Computed properties of SrHg4Te5 (R-3m)

SrHg4Te5 was modelled from SrCd4S5 (R-3m) by replacing S by Te, then replacing Cd by Hg.

How was it computed?
r2SCAN: meta-GGA DFT (VASP), gave the structure
PBEsol: plane-wave DFT (VASP), relaxed for itself
PET-OMat-S: machine-learned potential, relaxed for itself

Computing times, on virtual CPUs of a shared Intel Xeon server
Method | k-points | One run
r2SCAN (VASP) | 8×8×8 | 4 min on 8 CPUs
PBEsol (VASP) | 8×8×8 | 3.2 min on 4 CPUs
r2SCAN+D3(BJ) (VASP) | 8×8×8 | 18 min on 4 CPUs
HSE06 (VASP) | 4×4×4 | 20 min on 16 CPUs
PET-OMat-S | n/a | under 1 s on 1 CPU
One run is the wall time to compute the 10-atom cell from scratch, at fixed geometry with those k-points, plus any analysis of its bands, orbitals and charges, which differs between methods.

A machine-learned potential finds that this structure, once disturbed, distorts and gains at least 107 meV per atom. The density of states is a broadened average over interpolated bands, and can be 20% or more from the value at the Fermi level itself.

Where are the atoms?
The crystal is trigonal (R-3m). Its primitive cell in JSON:
{"lattice_angstrom": [[2.2006, 3.8116, 0.0], [-2.2006, 3.8116, 0.0], [0.0, -2.541, 18.0801]], "species": ["Te", "Te", "Te", "Te", "Te", "Sr", "Hg", "Hg", "Hg", "Hg"], "fractional": [[0.2945, 0.2945, 0.8835], [0.5, 0.5, 0.5], [0.8972, 0.8972, 0.6916], [0.7055, 0.7055, 0.1165], [0.1028, 0.1028, 0.3084], [0.0, 0.0, 0.0], [0.4042, 0.4042, 0.2127], [0.8014, 0.8014, 0.4042], [0.1986, 0.1986, 0.5958], [0.5958, 0.5958, 0.7873]]}

What does the calculation predict?
Method | Formation energy (eV/atom) | Volume per atom (Å³) | Density of states at E_F (states/eV per atom)
r2SCAN | −0.370 | 30.33 | 0.50
PBEsol | −0.321 | 29.02 | 0.51
PET-OMat-S | −0.289 | 30.94 | n/a

It has no band gap in r2SCAN, and the states at the Fermi level are mainly Te p. With 11×11×11 k-points in place of 8×8×8, r2SCAN gives a density of states at E_F of 0.56 states/eV per atom.

What is known of its stability?
At 0 K, PET-OMat-S finds it unstable, with imaginary vibration at the zone centre (down to 65i cm⁻¹).